Relaxed structures: Sc5N4P

A uniaxial stress strained Sc5N4P along [010]. Positive strain is tensile. Indices refer to the conventional cell of the ordered crystal (C2/m). The atoms and the rest of the lattice relaxed, so that the only stress is the imposed one.

Sc5N4P (C2/m), -0.5% uniaxial strain along [010], relaxed in PBE (VASP):
{"group": "C2/m", "cell": {"a": 10.949, "b": 3.225, "c": 8.398, "beta": 118.8}, "sites": [["N", "4i", 0.1012, 0.5, 0.4055], ["N", "4i", 0.1893, 0, 0.7744], ["P", "2a", 0, 0, 0], ["Sc", "2c", 0, 0, 0.5], ["Sc", "4i", 0.1039, 0.5, 0.8629], ["Sc", "4i", 0.2101, 0, 0.3209]]}

Sc5N4P (C2/m), -1% uniaxial strain along [010], relaxed in PBE (VASP):
{"group": "C2/m", "cell": {"a": 10.954, "b": 3.209, "c": 8.415, "beta": 118.74}, "sites": [["N", "4i", 0.1012, 0.5, 0.4054], ["N", "4i", 0.1891, 0, 0.7736], ["P", "2a", 0, 0, 0], ["Sc", "2c", 0, 0, 0.5], ["Sc", "4i", 0.1036, 0.5, 0.8621], ["Sc", "4i", 0.2099, 0, 0.3209]]}

Sc5N4P (C2/m), -1.5% uniaxial strain along [010], relaxed in PBE (VASP):
{"group": "C2/m", "cell": {"a": 10.959, "b": 3.193, "c": 8.432, "beta": 118.68}, "sites": [["N", "4i", 0.1013, 0.5, 0.4054], ["N", "4i", 0.1889, 0, 0.7727], ["P", "2a", 0, 0, 0], ["Sc", "2c", 0, 0, 0.5], ["Sc", "4i", 0.1033, 0.5, 0.8611], ["Sc", "4i", 0.2098, 0, 0.3209]]}

Sc5N4P (C2/m), -1.5% uniaxial strain along [010], other dimensions held, relaxed in PBE (VASP):
{"group": "C2/m", "cell": {"a": 10.943, "b": 3.193, "c": 8.382, "beta": 118.85}, "sites": [["N", "4i", 0.101, 0.5, 0.4054], ["N", "4i", 0.1904, 0, 0.7754], ["P", "2a", 0, 0, 0], ["Sc", "2c", 0, 0, 0.5], ["Sc", "4i", 0.1047, 0.5, 0.864], ["Sc", "4i", 0.2096, 0, 0.3205]]}
